Crystal record: Y6Ni3PtAg6 (P-6)

Y6Ni3PtAg6 was built from Y3Pt2Au3 (P-62m) by replacing Au by Ag, then replacing 75% of the Pt by Ni in an ordered pattern.

The geometry is from r2SCAN (VASP, 450 eV cutoff) under symmetry constraints. Values from PBEsol (VASP) and the machine-learned potential SevenNet-0 follow a separate relaxation.

Computing times, on virtual CPUs of a shared Intel Xeon server
Method | k-points | One run
r2SCAN (VASP) | 5×5×4 | not given
r2SCAN (GPAW) | 5×5×4 | 5.5 min on 8 CPUs
PBEsol (VASP) | 5×5×4 | not given
SevenNet-0 | n/a | under 1 s on 1 CPU
One run is the wall time to compute the 16-atom cell from scratch, at fixed geometry with those k-points, plus any analysis of its bands, orbitals and charges, which differs between methods.

The properties listed below are for a state with no moment on Ni. The density of states is a broadened average over interpolated bands, and can be 20% or more from the value at the Fermi level itself.

The crystal is hexagonal, P-6 (No. 174), with a = 7.261 Å, c = 7.256 Å. Its sites are Y 6l (0.5892, 0.0036, 0.247); Ni 1e (2/3, 1/3, 0), 1f (2/3, 1/3, 1/2), 1c (1/3, 2/3, 0); Pt 1d (1/3, 2/3, 1/2); Ag 3j (0.0020, 0.2339, 0), 3k (0.2330, 0.0097, 1/2).

Method | Formation energy (eV/atom) | Volume per atom (Å³) | Bulk modulus (GPa) | Density of states within 0.4 eV of E_F (states/eV per atom)
r2SCAN | −0.461 | 20.70 | n/a | 0.59
PBEsol | −0.453 | 19.99 | n/a | 0.62
SevenNet-0 | −0.502 | 21.06 | 74 | n/a

It has no band gap in r2SCAN.

At 0 K, SevenNet-0 finds no imaginary vibration at the zone centre.